Zn8S4Te3Se (P3m1)

This crystal was built from Cd2SSe (P3m1; itself made from CdSe by substitution) by replacing 75% of the Se by Te in an ordered pattern, then replacing Cd by Zn.

How was it computed?
The geometry is from PBE (VASP, 450 eV cutoff) under symmetry constraints. Single-point runs followed with the hybrid HSE06@PBE (GPAW). Values from the machine-learned potential PET-OMat-S follow a separate relaxation.

Computing times, on virtual CPUs of a shared server
Method | k-points | One run
PBE (VASP) | 4×3×3 | not given
HSE06@PBE (GPAW) | 2×2×2 | 4 min on 4 CPUs
PET-OMat-S | n/a | under 1 s on 1 CPU
One run is the wall time to compute the 16-atom cell from scratch, at fixed geometry with those k-points, plus any analysis of its bands, orbitals and charges, which differs between methods.

Spin-orbit coupling is left out of the properties listed below, though the crystal holds Te. The formation energy's elemental references include the S8 molecule.

Where are the atoms?
The crystal is trigonal (P3m1). Its primitive cell in fractional coordinates:
a, b, c = 6.685, 8.145, 8.145 Å; α, β, γ = 60°, 90°, 90°
S 0.1228 0.9976 0.9976
S 0.1228 0.9976 0.5048
S 0.1228 0.5048 0.9976
S 0.1248 0.5 0.5
Se 0.6252 0.8333 0.8333
Te 0.6293 0.8354 0.3323
Te 0.6293 0.3323 0.8354
Te 0.6293 0.3323 0.3323
Zn 0.4758 0.9927 0.9927
Zn 0.4758 0.9927 0.5146
Zn 0.4758 0.5146 0.9927
Zn 0.4746 0.5 0.5
Zn 0.0044 0.8333 0.8333
Zn 0.0267 0.8333 0.3333
Zn 0.0267 0.3333 0.8333
Zn 0.0267 0.3333 0.3333

What is known of its stability?
At 0 K, PET-OMat-S finds no imaginary vibration in a supercell of 32 atoms.

What does the calculation predict?
Property | PBE | HSE06@PBE | PET-OMat-S
Band gap (eV) | 0.46 | 1.28 | n/a
Formation energy (eV/atom) | −0.596 | n/a | −0.612
Volume per atom (Å³) | 24.01 | n/a | 24.04
Bulk modulus (GPa) | n/a | n/a | 54

In PBE the gap is direct; the valence edge is mainly Te p; the conduction edge is mainly Zn s and S s.